Relaxed structures: LaCu2Ga

The crystal structure of LaCu2Ga was changed from P63/mmc to R-3m or Pmma. The composition was held, and the atoms and the lattice relaxed within each structure's symmetry.

LaCu2Ga (P63/mmc), relaxed in PBEsol (GPAW):
{"group": "P6_3/mmc", "cell": {"a": 4.226, "c": 9.841}, "sites": [["Cu", "4f", "1/3", "2/3", 0.5503], ["Ga", "2a", 0, 0, 0], ["La", "2c", "1/3", "2/3", 0.25]]}

LaCu2Ga (P63/mmc), relaxed in AM05 (VASP):
{"group": "P6_3/mmc", "cell": {"a": 4.208, "c": 9.874}, "sites": [["Cu", "4f", "1/3", "2/3", 0.5487], ["Ga", "2a", 0, 0, 0], ["La", "2c", "1/3", "2/3", 0.25]]}

LaCu2Ga (P63/mmc), relaxed in mBEEF (VASP):
{"group": "P6_3/mmc", "cell": {"a": 4.21, "c": 10.044}, "sites": [["Cu", "4f", "1/3", "2/3", 0.547], ["Ga", "2a", 0, 0, 0], ["La", "2c", "1/3", "2/3", 0.25]]}

LaCu2Ga (R-3m), relaxed in r2SCAN (VASP):
{"group": "R-3m", "cell": {"a": 4.239, "c": 15.013}, "sites": [["Cu", "6c", 0, 0, 0.1979], ["Ga", "3b", 0, 0, 0.5], ["La", "3a", 0, 0, 0]]}

LaCu2Ga (R-3m), relaxed in PBEsol (GPAW):
{"group": "R-3m", "cell": {"a": 4.231, "c": 14.719}, "sites": [["Cu", "6c", 0, 0, 0.1998], ["Ga", "3b", 0, 0, 0.5], ["La", "3a", 0, 0, 0]]}

LaCu2Ga (R-3m), relaxed in AM05 (VASP):
{"group": "R-3m", "cell": {"a": 4.216, "c": 14.734}, "sites": [["Cu", "6c", 0, 0, 0.1989], ["Ga", "3b", 0, 0, 0.5], ["La", "3a", 0, 0, 0]]}

LaCu2Ga (R-3m), relaxed in mBEEF (VASP):
{"group": "R-3m", "cell": {"a": 4.222, "c": 15.044}, "sites": [["Cu", "6c", 0, 0, 0.1973], ["Ga", "3b", 0, 0, 0.5], ["La", "3a", 0, 0, 0]]}
